Relaxed structures: CdAlCl4

Sheets with different numbers of (001) layers were taken from layered CdAlCl4, stacked as in the bulk. Each sheet stands free in vacuum, and its atoms and in-plane lattice relaxed.

CdAlCl4 (P-1), relaxed in HSE06+D3 (VASP):
{"group": "P-1", "cell": {"a": 6.62, "b": 6.635, "c": 9.498, "alpha": 76.24, "beta": 83.49, "gamma": 60.2}, "sites": [["Al", "2i", 0.3316, 0.4152, 0.2645], ["Cd", "2i", 0.0038, 0.0473, 0.3576], ["Cl", "2i", 0.0489, 0.7649, 0.1789], ["Cl", "2i", 0.2932, 0.1646, 0.1757], ["Cl", "2i", 0.3319, 0.3343, 0.4928], ["Cl", "2i", 0.3479, 0.5907, 0.8179]]}

CdAlCl4 (P-1), relaxed in rev-vdW-DF2 (VASP):
{"group": "P-1", "cell": {"a": 6.396, "b": 6.429, "c": 9.273, "alpha": 76.69, "beta": 83.86, "gamma": 60.21}, "sites": [["Al", "2i", 0.3341, 0.4163, 0.2564], ["Cd", "2i", 0.0106, 0.0439, 0.3551], ["Cl", "2i", 0.024, 0.7673, 0.1692], ["Cl", "2i", 0.3223, 0.1377, 0.1667], ["Cl", "2i", 0.3327, 0.3346, 0.4919], ["Cl", "2i", 0.3435, 0.564, 0.8258]]}

CdAlCl4 (P-1), relaxed in r2SCAN+D3(BJ) (VASP):
{"group": "P-1", "cell": {"a": 6.382, "b": 6.412, "c": 9.269, "alpha": 76.69, "beta": 83.79, "gamma": 60.2}, "sites": [["Al", "2i", 0.3345, 0.416, 0.2569], ["Cd", "2i", 0.0102, 0.0445, 0.3558], ["Cl", "2i", 0.0283, 0.7671, 0.171], ["Cl", "2i", 0.318, 0.1411, 0.1681], ["Cl", "2i", 0.3331, 0.3349, 0.4908], ["Cl", "2i", 0.3426, 0.5693, 0.8252]]}

A sheet of CdAlCl4 (P-1), 1 layer, relaxed in HSE06+D3 (VASP):
12
Lattice="6.6439 -0.0055 0 -3.3237 5.7596 0 0 0 19.0158" pbc="T T F"
Cl -0.266 1.016 6.522
Cl 2.522 3.099 6.523
Cl -0.676 4.475 6.523
Al 0.526 2.863 7.32
Cd 3.851 4.781 8.193
Cl 0.521 2.863 9.427
Cl 3.835 0.941 9.589
Cd 3.824 4.777 10.823
Al 3.829 0.941 11.696
Cl 1.833 0.705 12.493
Cl 4.621 2.788 12.494
Cl 1.707 5.088 12.493

A sheet of CdAlCl4 (P-1), 1 layer, relaxed in rev-vdW-DF2 (VASP):
12
Lattice="6.424 -0.0003 0 -3.2093 5.5795 0 0 0 19.0158" pbc="T T F"
Cl -0.409 0.981 6.501
Cl 2.549 2.865 6.511
Cl -0.56 4.49 6.502
Al 0.523 2.778 7.295
Cd 3.744 4.647 8.197
Cl 0.505 2.776 9.421
Cl 3.709 0.913 9.595
Cd 3.684 4.622 10.818
Al 3.691 0.912 11.72
Cl 1.665 0.824 12.505
Cl 4.623 2.709 12.514
Cl 1.565 4.779 12.513

A sheet of CdAlCl4 (P-1), 1 layer, relaxed in r2SCAN+D3(BJ) (VASP):
12
Lattice="6.4141 -0.0008 0 -3.2049 5.5654 0 0 0 19.0158" pbc="T T F"
Cl -0.389 0.976 6.518
Cl 2.526 2.88 6.523
Cl -0.579 4.456 6.519
Al 0.518 2.77 7.306
Cd 3.732 4.63 8.204
Cl 0.505 2.769 9.417
Cl 3.703 0.911 9.599
Cd 3.685 4.615 10.812
Al 3.689 0.91 11.709
Cl 1.681 0.8 12.492
Cl 4.596 2.704 12.497
Cl 1.581 4.789 12.497

A sheet of CdAlCl4 (P-1), 2 layers, relaxed in HSE06+D3 (VASP):
24
Lattice="6.6401 0.0006 0 -3.3165 5.7669 0 0 0 28.0406" pbc="T T F"
Cl -0.259 1.025 6.446
Cl 2.525 3.109 6.444
Cl -0.67 4.483 6.448
Al 0.533 2.871 7.246
Cd 3.853 4.798 8.11
Cl 0.529 2.871 9.353
Cl 3.855 0.939 9.486
Cd 3.798 4.784 10.739
Al 3.827 0.954 11.592
Cl 1.813 0.749 12.349
Cl 4.627 2.802 12.383
Cl 1.693 5.108 12.417
Cl 0.379 2.521 15.623
Cl 3.576 1.113 15.692
Cl -2.554 4.827 15.658
Al 1.561 0.908 16.448
Cd 4.914 2.845 17.301
Cl 1.534 0.923 18.555
Cl 1.544 4.758 18.687
Cd 4.859 2.832 19.93
Al 1.54 4.758 20.794
Cl 5.647 0.837 21.595
Cl 2.742 3.146 21.592
Cl -0.453 4.52 21.597

A sheet of CdAlCl4 (P-1), 2 layers, relaxed in rev-vdW-DF2 (VASP):
24
Lattice="6.4039 0.0015 0 -3.1977 5.573 0 0 0 28.0406" pbc="T T F"
Cl -0.413 0.982 6.462
Cl 2.55 2.858 6.472
Cl -0.552 4.492 6.462
Al 0.525 2.776 7.256
Cd -2.665 4.645 8.159
Cl 0.504 2.773 9.381
Cl 3.709 0.906 9.559
Cd 3.645 4.602 10.777
Al 3.675 0.914 11.685
Cl 1.632 0.859 12.427
Cl 4.619 2.711 12.47
Cl 1.541 4.767 12.491
Cl 0.459 2.606 15.55
Cl 3.566 0.942 15.613
Cl -2.619 4.663 15.571
Al 1.522 0.887 16.356
Cd 4.759 2.773 17.263
Cl 1.488 0.895 18.482
Cl 1.495 4.6 18.659
Cd 4.665 2.728 19.882
Al 1.475 4.598 20.785
Cl 5.61 0.819 21.579
Cl 2.552 2.882 21.578
Cl -0.55 4.516 21.569

A sheet of CdAlCl4 (P-1), 2 layers, relaxed in r2SCAN+D3(BJ) (VASP):
24
Lattice="6.3925 0.0013 0 -3.1922 5.5585 0 0 0 28.0406" pbc="T T F"
Cl -0.389 0.977 6.481
Cl 2.53 2.873 6.486
Cl -0.568 4.46 6.482
Al 0.522 2.768 7.267
Cd 3.728 4.632 8.171
Cl 0.506 2.766 9.377
Cl 3.7 0.904 9.571
Cd 3.642 4.598 10.777
Al 3.67 0.913 11.681
Cl 1.644 0.832 12.423
Cl 4.585 2.708 12.456
Cl 1.555 4.779 12.479
Cl 3.544 0.963 15.618
Cl 0.441 2.575 15.562
Cl -2.589 4.646 15.584
Al 1.518 0.883 16.359
Cd 4.747 2.757 17.263
Cl 1.488 0.892 18.47
Cl 1.49 4.588 18.663
Cd 4.661 2.724 19.87
Al 1.474 4.586 20.773
Cl 5.577 0.819 21.56
Cl 2.564 2.894 21.558
Cl -0.534 4.481 21.555
